Relaxed structures: YPdAs2

One point defect at a time was put into YPdAs2: As vacancy (4-fold site); Y-on-Pd antisite; H interstitial. The perfect cell has 32 atoms. Its lattice was held, and the atoms relaxed.

YPdAs2 (C2/m), relaxed in r2SCAN:
{"group": "C2/m", "cell": {"a": 5.733, "b": 5.733, "c": 10.006, "beta": 106.65}, "sites": [["As", "4e", 0.25, 0.25, 0], ["As", "4i", 0.1693, 0.5, 0.3385], ["Pd", "4h", 0, 0.25, 0.5], ["Y", "4i", 0.1141, 0, 0.2288]]}

A neutral As vacancy (4-fold site) in YPdAs2 (C2/m), 32-atom cell, relaxed in r2SCAN:
31
Lattice="-8.107 0 0 0 8.107 0 2.0267 2.0267 -9.5867" pbc="T T T"
As -4.051 2.184 -9.583
As -5.923 4.056 -9.583
Y -6.088 2.019 -7.381
Y -2.017 2.014 -7.352
Y -6.093 6.09 -7.352
Y -2.015 6.092 -7.396
As -0.031 4.092 -6.379
As -4.015 8.076 -6.379
As -4.019 4.088 -6.277
As -0.052 8.055 -6.282
Pd -4.001 2.008 -4.857
Pd -0.052 2.033 -4.869
Pd -6.099 4.106 -4.857
Pd -6.074 8.055 -4.869
Pd -2.017 4.126 -4.668
Pd -3.981 6.09 -4.668
Pd -0.075 6.072 -4.608
Pd -2.035 8.032 -4.608
As -6.081 2.026 -3.285
As -2.021 2.04 -3.276
As -6.067 6.086 -3.276
Y -4.097 4.01 -2.261
Y 0.043 4.003 -2.236
Y -4.104 8.15 -2.236
Y 0.047 8.154 -2.244
As -2.025 4.224 -0.062
As -3.883 6.082 -0.062
As -4.214 2.026 -0.012
As -6.081 3.893 -0.012
As -0.162 6.082 -0.043
As -2.025 7.945 -0.043

A neutral As vacancy (4-fold site) in YPdAs2 (C2/m), 32-atom cell, relaxed in PBEsol (doubtful: it relaxed to a cell whose proportions differ from the given one's by over 8%):
31
Lattice="-8.048 0 0 0 8.048 0 2.012 2.012 -9.3747" pbc="T T T"
Y -2.008 6.04 -7.251
Y -6.039 2.009 -7.244
Y -2.005 2.002 -7.131
Y -6.046 6.043 -7.131
As -4.009 4.039 -6.225
As -0.021 4.045 -6.246
As -4.003 8.027 -6.246
As -0.023 8.025 -6.222
Pd -3.999 2.005 -4.709
Pd -0.028 2.01 -4.713
Pd -6.043 4.049 -4.709
Pd -6.038 8.02 -4.713
Pd -2.013 4.089 -4.599
Pd -3.959 6.035 -4.599
Pd -0.064 6.039 -4.585
Pd -2.009 7.984 -4.585
As -2.012 2.016 -3.178
As -6.032 6.036 -3.178
As -6.034 2.014 -3.12
Y -4.054 3.994 -2.167
Y 0.015 4.005 -2.244
Y -4.043 8.063 -2.244
Y 0.032 8.08 -2.159
As -5.978 0.081 -0.005
As -4.102 1.951 -0.012
As -7.967 2.07 -0.005
As -6.097 3.946 -0.012
As -1.958 4.121 -0.039
As -0.087 5.985 -0.029
As -3.927 6.09 -0.039
As -2.063 7.961 -0.029

A neutral Y-on-Pd antisite in YPdAs2 (C2/m), 32-atom cell, relaxed in r2SCAN:
32
Lattice="-8.107 0 0 0 8.107 0 2.0267 2.0267 -9.5867" pbc="T T T"
As -3.989 5.957 -9.583
As -0.07 6.177 -9.557
As 0.152 10.057 -9.559
As 1.964 8.243 -9.544
Y -2.054 2.001 -7.568
Y -6.059 6.062 -7.448
Y -2.053 6.126 -7.417
Y -6.049 2.054 -7.262
As 0.106 4.062 -6.554
As -4.148 4.056 -6.472
As -4.064 8.115 -6.413
As 0.004 8.119 -6.334
Pd -2.041 8.148 -4.928
Pd 0.019 2.008 -4.793
Y -1.989 4.016 -4.793
Pd -4.059 6.086 -4.793
Pd 0.008 6.094 -4.845
Pd -6.065 8.092 -4.793
Pd -4.067 2.019 -4.742
Pd -6.122 4.068 -4.659
As -6.093 2.022 -3.253
As -6.088 6.09 -3.173
As -2.029 6.175 -3.115
As -2.036 1.92 -3.033
Y -0.027 8.076 -2.325
Y -4.1 4.079 -2.17
Y -4.035 8.086 -2.139
Y 0.026 4.081 -2.018
As -6.216 0.062 -0.043
As -8.03 1.875 -0.027
As -4.15 2.097 -0.029
As -3.93 6.016 -0.004

A neutral Y-on-Pd antisite in YPdAs2 (C2/m), 32-atom cell, relaxed in PBEsol (doubtful: it relaxed to a cell whose proportions differ from the given one's by over 8%):
32
Lattice="-8.048 0 0 0 8.048 0 2.012 2.012 -9.3747" pbc="T T T"
As -3.993 5.965 -9.369
As 0.115 10.016 -9.353
As -0.034 6.094 -9.347
As 1.967 8.156 -9.337
Y -2.037 1.983 -7.364
Y -6.018 6.031 -7.254
Y -2.03 6.078 -7.27
Y -6.005 2.027 -7.109
As -4.115 4.027 -6.38
As 0.106 4.028 -6.442
As -4.026 8.057 -6.285
As -0.003 8.06 -6.238
Pd -2.021 8.068 -4.779
Pd 0.01 2.002 -4.687
Y -1.983 3.995 -4.687
Pd -4.029 6.041 -4.687
Pd 0.01 6.042 -4.736
Pd -6.025 8.037 -4.687
Pd -4.03 2.002 -4.639
Pd -6.056 4.033 -4.595
As -6.048 2.015 -3.137
As -6.045 6.038 -3.09
As -2.015 6.127 -2.995
As -2.016 1.906 -2.933
Y -0.015 8.017 -2.266
Y -4.066 4.042 -2.105
Y -4.019 8.03 -2.12
Y 0.029 4.049 -2.011
As -6.144 0.045 -0.038
As -8.004 1.897 -0.022
As -4.082 2.046 -0.027
As -3.953 6.005 -0.005

A neutral H interstitial in YPdAs2 (C2/m), 32-atom cell, relaxed in r2SCAN:
33
Lattice="-8.107 0 0 0 8.107 0 2.0267 2.0267 -9.5867" pbc="T T T"
As -4.026 6.186 -9.576
As -2.135 8.066 -9.56
As -3.998 9.897 -9.579
As -5.826 8.045 -9.529
Y -6.036 2.007 -7.373
Y -6.085 5.967 -7.371
Y -1.974 5.977 -7.417
Y -1.981 1.989 -7.332
As -3.979 3.914 -6.43
As 0.023 8.054 -6.399
As 0.023 3.981 -6.332
As -3.988 8.133 -6.303
Pd -4.171 5.99 -5.111
Pd 0.01 6.023 -4.89
Pd 0.043 1.965 -4.823
Pd -1.977 8.031 -4.761
Pd -6.052 8.058 -4.839
Pd -4.008 1.998 -4.705
Pd -6.074 3.978 -4.688
Pd -1.99 4.035 -4.653
As -1.971 1.947 -3.279
As -6.018 6.056 -3.294
As -6.06 1.928 -3.185
As -2.092 6.043 -3.217
Y -4.051 4.032 -2.192
Y 0.067 3.998 -2.24
Y -4.046 8.023 -2.233
Y 0.062 8.043 -2.206
H -1.027 6.011 -1.986
As -1.998 0.104 -0.01
As -3.843 1.941 -0.037
As -0.123 1.963 -0.025
As -1.982 3.806 -0.03

A neutral H interstitial in YPdAs2 (C2/m), 32-atom cell, relaxed in PBEsol (doubtful: it relaxed to a cell whose proportions differ from the given one's by over 8%):
33
Lattice="-8.048 0 0 0 8.048 0 2.012 2.012 -9.3747" pbc="T T T"
As -2.076 8.008 -9.365
As -3.969 9.882 -9.374
As -5.811 7.983 -9.319
Y -6.008 1.985 -7.197
Y -1.966 1.968 -7.164
Y -6.027 5.943 -7.185
Y -1.967 5.958 -7.236
As -3.972 3.921 -6.308
As 0.025 7.992 -6.293
As 0.02 3.96 -6.236
As -3.977 8.034 -6.243
Pd -4.092 5.964 -4.876
Pd 0.039 1.95 -4.683
Pd -6.016 3.944 -4.658
Pd 0.008 5.983 -4.735
Pd -6.017 8.005 -4.724
Pd -1.973 7.988 -4.683
Pd -3.986 1.963 -4.644
Pd -1.988 3.981 -4.637
As -1.976 1.946 -3.151
As -5.993 5.992 -3.176
As -6.003 1.934 -3.091
As -2.053 5.987 -3.145
Y -4.012 3.986 -2.169
Y 0.05 3.974 -2.208
Y -4.009 7.967 -2.207
Y 0.045 7.977 -2.179
H -0.991 5.965 -1.825
As -1.987 0.055 -0.01
As -3.853 1.93 -0.027
As -0.079 1.955 -0.021
As -1.966 3.827 -0.021
As -6.008 4.066 0.001
